Sr4SeS2Te (Pmmm)

Sr4SeS2Te was built from Ba4Se3Te (Pmmm) by replacing 66.7% of the Se by S in an ordered pattern, then replacing Ba by Sr.

HSE06: hybrid DFT, gave the structure
r2SCAN: meta-GGA DFT, relaxed for itself
PET-MAD-S 1.6: machine-learned potential, relaxed for itself
DD-r2SCANH: dielectric-dependent hybrid DFT, at the HSE06 geometry

Computing times, on virtual CPUs of a shared Intel Xeon server
Method | k-points | One run
HSE06 | 6×4×3 | 5.2 min on 2 CPUs
r2SCAN | 6×4×3 | 3.5 min on 1 CPU
DD-r2SCANH | 3×2×2 | 2.9 min on 1 CPU
PET-MAD-S 1.6 | n/a | under 1 s on 1 CPU
One run is the wall time to compute the 8-atom cell from scratch, at fixed geometry with those k-points, plus any analysis of its bands, orbitals and charges, which differs between methods. One run of DD-r2SCANH leaves out the run for its permittivity.

Spin-orbit coupling is left out of the properties listed below, though the crystal holds Te. The formation energy's elemental references include the S8 molecule. DD-r2SCANH is a dielectric-dependent global hybrid on r2SCAN, whose share of exact exchange is 1/ε∞. By the cell's electronic permittivity in r2SCAN, 1/ε∞ is 21.4%.

{"space_group": "Pmmm (No. 47)", "abc_angstrom": [4.428, 6.294, 8.884], "angles": [90, 90, 90], "sites": [["Se", "1g", 0, 0.5, 0.5], ["S", "2s", 0.5, 0, 0.2544], ["Te", "1e", 0, 0.5, 0], ["Sr", "1a", 0, 0, 0], ["Sr", "1c", 0, 0, 0.5], ["Sr", "2t", 0.5, 0.5, 0.2631]]}

At 0 K, HSE06 finds no imaginary vibration at the zone centre.

Property | Method and value
Band gap (eV) | HSE06 gives 2.87, r2SCAN gives 2.47, DD-r2SCANH gives 3.61
Formation energy (eV/atom) | HSE06 gives −2.161, r2SCAN gives −2.289, PET-MAD-S 1.6 gives −2.320
Volume per atom (Å³) | HSE06 gives 30.95, r2SCAN gives 31.06, PET-MAD-S 1.6 gives 30.85
Bulk modulus (GPa) | PET-MAD-S 1.6 gives 45
Harmonic-mean hole mass (m_e) | r2SCAN gives 0.48
Shear modulus (GPa) | PET-MAD-S 1.6 gives 30
Debye temperature from elasticity (K) | PET-MAD-S 1.6 gives 283

In HSE06 the gap is direct.